Relaxed structures: MnS2

Films of MnS2 with (001) faces were cut to different thicknesses. Each has the bulk's composition, and bare surfaces. The in-plane lattice was held at the bulk's, and all atoms relaxed.

MnS2 (Fd-3m), spin-polarized, relaxed in PBEsol (GPAW):
{"group": "Fd-3m", "origin": 2, "cell": {"a": 9.365}, "sites": [["Mn", "16d", 0, 0, 0.5], ["S", "32e", 0.0036, 0.0036, 0.7464]]}

The (001) surface of MnS2 (Fd-3m), 4.7 Å film, spin-polarized, relaxed in PBEsol (GPAW):
12
Lattice="6.6217 0 0 0 6.6217 0 0 0 15.4046" pbc="T T F"
S 3.311 1.453 6.284
S 3.311 5.168 6.284
S 0 1.399 6.598
S 0 5.223 6.598
Mn 1.663 0 7
Mn 4.959 0 7
Mn 3.311 1.648 8.405
Mn 3.311 4.974 8.405
S 1.912 3.311 8.806
S 4.71 3.311 8.806
S 1.857 0 9.12
S 4.764 0 9.12

The (001) surface of MnS2 (Fd-3m), 7.0 Å film, spin-polarized, relaxed in PBEsol (GPAW):
18
Lattice="6.6217 0 0 0 6.6217 0 0 0 17.7401" pbc="T T F"
S 0 1.533 6.606
S 3.311 1.528 6.558
S 0 5.089 6.606
S 3.311 5.094 6.558
Mn 1.576 0 6.85
Mn 5.045 0 6.85
S 1.718 3.311 8.709
S 4.904 3.311 8.709
Mn 3.311 1.655 8.87
Mn 3.311 4.966 8.87
S 1.718 0 9.031
S 4.904 0 9.031
Mn 1.576 3.311 10.89
Mn 5.045 3.311 10.89
S 0 1.778 11.134
S 0 4.844 11.134
S 3.311 1.783 11.182
S 3.311 4.839 11.182

The (001) surface of MnS2 (Fd-3m), 9.3 Å film, spin-polarized, relaxed in PBEsol (GPAW):
24
Lattice="6.6217 0 0 0 6.6217 0 0 0 20.0755" pbc="T T F"
S 0 1.523 6.567
S 3.311 1.533 6.569
S 0 5.098 6.567
S 3.311 5.088 6.569
Mn 1.583 0 6.85
Mn 5.039 0 6.85
Mn 3.311 1.671 8.901
S 1.709 3.311 8.873
S 4.913 3.311 8.873
Mn 3.311 4.95 8.901
S 1.715 0 9.024
S 4.907 0 9.024
S 0 1.715 11.051
S 0 4.907 11.051
S 3.311 1.709 11.203
Mn 1.671 3.311 11.174
Mn 4.95 3.311 11.174
S 3.311 4.913 11.203
Mn 0 1.583 13.225
Mn 0 5.039 13.225
S 1.523 0 13.508
S 5.098 0 13.508
S 1.533 3.311 13.506
S 5.088 3.311 13.506
